In3Na2TiO6 (C2/m)

In3Na2TiO6 was derived from InSnO2 (R-3m) by replacing 33.3% of the Sn by Ti in an ordered pattern, then rearranging the Ti and Sn atoms into a pattern of space group C2/m, then replacing Sn by Na.

Method
r2SCAN: meta-GGA DFT (our DFT code), gave the structure
HSE06: hybrid DFT (our DFT code), relaxed for itself
PBEsol: plane-wave DFT (our DFT code), relaxed for itself
EV93: DFT with a GGA for band gaps (VASP), at the r2SCAN geometry

Computing times, on virtual CPUs of a shared AMD EPYC server
Method | k-points | One run
r2SCAN (our DFT code) | 5×4×4 | 2.3 min on 4 CPUs
PBEsol (our DFT code) | 5×4×4 | 1.7 min on 2 CPUs
EV93 (VASP) | 5×4×4 | not given
r2SCAN (our DFT code, second run) | 5×4×4 | 2.7 min on 2 CPUs
HSE06 (our DFT code) | 5×4×4 | 5.7 min on 16 CPUs
PBEsol+DMFT (w2dynamics) | 6×4×4 | not given
One run is the wall time to compute the 24-atom cell from scratch, at fixed geometry with those k-points, plus any analysis of its bands, orbitals and charges, which differs between methods. DMFT's k-points and times are for primitive cells, which can have fewer atoms, and one run covers its bands and all the iterations of its loop.

A machine-learned potential finds that this structure, once disturbed, distorts and gains at least 190 meV per atom. EV93 is Engel and Vosko's GGA, whose exchange was fitted to atoms' potentials and not to energies. EV93 typically makes a semiconductor's gap 0.6 eV too narrow. The density of states is a broadened average over interpolated bands, and can be 20% or more from the value at the Fermi level itself. The spins were started parallel, and another order may lie lower.

Structure
Monoclinic, C2/m (No. 12), with a = 12.534 Å, b = 9.999 Å, c = 5.837 Å, β = 96.9°
O 8j (0.3307, 0.166, 0.425), 8j (0.1473, 0.182, 0.050), 4i (0.1688, 0, 0.561), 4i (0.6758, 0, 0.054)
In 4i (0.2443, 0, 0.251), 8j (0.2508, 0.335, 0.258)
Ti 4g (0, 0.132, 0)
Na 4h (0, 0.299, 1/2), 2c (0, 0, 1/2), 2b (0, 1/2, 0)

Properties
Property | r2SCAN | HSE06 | PBEsol | EV93
Band gap (eV) | 0.03 | 0.33 | 0.00 | 0.12
Formation energy (eV/atom) | −1.606 | −1.442 | −1.436 | n/a
Spin moment per atom (μB) | 0.08 | 0.08 | 0.09 | 0.08
Volume per atom (Å³) | 15.13 | 15.08 | 15.24 | n/a
Density of states within 0.4 eV of E_F (states/eV per atom) | n/a | n/a | 0.16 | n/a

The r2SCAN gap is so narrow that the bands may be crossed or inverted. The machine-learned potential MACE-MPA-0 has no result, as its cell changes shape by over a third as it relaxes. Dynamical mean-field theory (PBEsol+DMFT in w2dynamics; U = 4.6 eV and J = 0.57 eV on Ti d; a static U of 8 eV on O p) describes the paramagnet at 600 K. Such results depend on U and J, and some true Mott insulators stay metals. The paramagnet is a metal whose quasiparticles are damped, so its mass enhancement is rough. It has a mass enhancement of 2.7 and unscreened d moments of up to 0.9 μB.